Na2Ga2Se3Te (P3m1)

This crystal was built from In2Ga2Se3Te (P3m1; itself made from GaSe by substitution) by replacing In by Na.

We optimised the atoms and lattice with plane-wave PBE+D3(BJ) in GPAW, keeping the symmetry.

Computing times, on virtual CPUs of a shared server
Method | k-points | One run
PBE+D3(BJ) (GPAW) | 12×12×3 | 3 min on 2 CPUs
One run is the wall time to compute the 8-atom cell from scratch, at fixed geometry with those k-points, plus any analysis of its bands, orbitals and charges, which differs between methods.

An atom moved by 1.5 Å as the cell relaxed, so its bonds may not be those that it was built with. The density of states is a broadened average over interpolated bands, and can be 20% or more from the value at the Fermi level itself.

The crystal is trigonal (P3m1). Its primitive cell in extended XYZ format, in Å:
8
Lattice="3.9658 0 0 -1.9829 3.4344 0 0 0 14.4727" pbc="T T T"
Ga 0 0 2.655
Ga 1.983 1.145 9.808
Se 1.983 1.145 12.065
Se 1.983 1.145 1.298
Se 0 2.29 4.12
Na 0 0 13.657
Na 1.983 1.145 5.884
Te 0 2.29 8.404

Formation energy (eV/atom): PBE+D3(BJ) gives −0.608
Volume per atom (Å³): PBE+D3(BJ) gives 24.64
Density of states at E_F (states/eV per atom): PBE+D3(BJ) gives 0.20

It has no band gap in PBE+D3(BJ), and the states at the Fermi level are mainly Se p.